Ag2Hg (P63/mmc)

Ag2Hg was derived from In2Bi (P6/mmm) by replacing In by Ag, then replacing Bi by Hg, then relaxing it anew from a structure of space group P63/mmc.

VASP relaxed the cell in PBE, with PBE PAW potentials (Ag, Hg), a 450 eV cutoff, Gaussian smearing of 0.1 eV. A copy was also relaxed with the machine-learned potential PET-OMAD-S.

Computing times, on virtual CPUs of a shared server
Method | k-points | One run
PBE (VASP) | 9×9×6 | 89 s on 1 CPU
PET-OMAD-S | n/a | under 1 s on 1 CPU
One run is the wall time to compute the 6-atom cell from scratch, at fixed geometry with those k-points, plus any analysis of its bands, orbitals and charges, which differs between methods.

A machine-learned potential finds that this structure, once disturbed, distorts and gains at least 38 meV per atom. The density of states is a broadened average over interpolated bands, and can be 20% or more from the value at the Fermi level itself.

Property | Method and value
Formation energy (eV/atom) | PBE gives 0.079, PET-OMAD-S gives 0.039
Volume per atom (Å³) | PBE gives 19.68, PET-OMAD-S gives 18.22
Bulk modulus (GPa) | PET-OMAD-S gives 95
Density of states at E_F (states/eV per atom) | PBE gives 0.31

It has no band gap in PBE.

At 0 K, PET-OMAD-S finds it unstable, with imaginary vibration at the zone centre (down to 26i cm⁻¹). In PBE another structure, of space group I4/mmm, lies 27 meV/atom lower.

Hexagonal, P63/mmc (No. 194), with a = 4.833 Å, c = 5.838 Å
Ag 2a (0, 0, 0), 2d (2/3, 1/3, 1/4)
Hg 2c (1/3, 2/3, 1/4)